Relaxed structures: EuPdPtAs2

In EuPdPtAs2, every Pt atom was replaced by Ni, Ru or Ag. Each began in the structure of EuPdPtAs2, and the atoms and the lattice relaxed within its symmetry.

EuPdNiAs2 (P4/nmm), held on the lattice of EuPdPtAs2, spin-polarized, relaxed in PBE (VASP):
{"group": "P4/nmm", "origin": 2, "cell": {"a": 4.487, "c": 9.888}, "sites": [["As", "2b", 0.25, 0.75, 0.5], ["As", "2c", 0.25, 0.25, 0.8885], ["Eu", "2c", 0.25, 0.25, 0.2433], ["Ni", "2a", 0.25, 0.75, 0], ["Pd", "2c", 0.25, 0.25, 0.6301]]}
